Relaxed structures: SiGe

In SiGe, every Ge atom was replaced by C or Sn. Each began in the structure of SiGe, and the atoms and the lattice relaxed within its symmetry.

SiC (R3m), unstable to distortion according to a learned potential, relaxed in PBEsol:
{"group": "R3m", "cell": {"a": 2.869, "c": 35.277}, "sites": [["C", "3a", 0, 0, 0.356], ["C", "3a", 0, 0, 0.6314], ["C", "3a", 0, 0, 0.6748], ["C", "3a", 0, 0, 0.8916], ["Si", "3a", 0, 0, 0.1365], ["Si", "3a", 0, 0, 0.2046], ["Si", "3a", 0, 0, 0.4108], ["Si", "3a", 0, 0, 0.9442]]}

SiSn (R3m), relaxed in PBEsol:
{"group": "R3m", "cell": {"a": 4.214, "c": 41.844}, "sites": [["Si", "3a", 0, 0, 0.1269], ["Si", "3a", 0, 0, 0.183], ["Si", "3a", 0, 0, 0.4456], ["Si", "3a", 0, 0, 0.9327], ["Sn", "3a", 0, 0, 0.3837], ["Sn", "3a", 0, 0, 0.6202], ["Sn", "3a", 0, 0, 0.6874], ["Sn", "3a", 0, 0, 0.8706]]}
